Relaxed structures: SnNbMoSe6

Hydrostatic pressure was applied to SnNbMoSe6. The atoms and the lattice relaxed at each pressure.

SnNbMoSe6 (P3m1), at 2 GPa, relaxed in rev-vdW-DF2 (VASP):
{"group": "P3m1", "cell": {"a": 3.543, "c": 17.876}, "sites": [["Mo", "1a", 0, 0, 0.3354], ["Nb", "1a", 0, 0, 0.6632], ["Se", "1b", "1/3", "2/3", 0.0968], ["Se", "1b", "1/3", "2/3", 0.4235], ["Se", "1b", "1/3", "2/3", 0.7544], ["Se", "1c", "2/3", "1/3", 0.2472], ["Se", "1c", "2/3", "1/3", 0.5718], ["Se", "1c", "2/3", "1/3", 0.9064], ["Sn", "1a", 0, 0, 0.0014]]}

SnNbMoSe6 (P3m1), at 4 GPa, relaxed in rev-vdW-DF2 (VASP):
{"group": "P3m1", "cell": {"a": 3.515, "c": 17.574}, "sites": [["Mo", "1a", 0, 0, 0.3352], ["Nb", "1a", 0, 0, 0.6633], ["Se", "1b", "1/3", "2/3", 0.0988], ["Se", "1b", "1/3", "2/3", 0.4251], ["Se", "1b", "1/3", "2/3", 0.7564], ["Se", "1c", "2/3", "1/3", 0.2452], ["Se", "1c", "2/3", "1/3", 0.5701], ["Se", "1c", "2/3", "1/3", 0.9046], ["Sn", "1a", 0, 0, 0.0014]]}

SnNbMoSe6 (P3m1), at 8 GPa, relaxed in rev-vdW-DF2 (VASP):
{"group": "P3m1", "cell": {"a": 3.466, "c": 17.185}, "sites": [["Mo", "1a", 0, 0, 0.3352], ["Nb", "1a", 0, 0, 0.6635], ["Se", "1b", "1/3", "2/3", 0.1013], ["Se", "1b", "1/3", "2/3", 0.4274], ["Se", "1b", "1/3", "2/3", 0.759], ["Se", "1c", "2/3", "1/3", 0.2425], ["Se", "1c", "2/3", "1/3", 0.5678], ["Se", "1c", "2/3", "1/3", 0.9021], ["Sn", "1a", 0, 0, 0.0014]]}
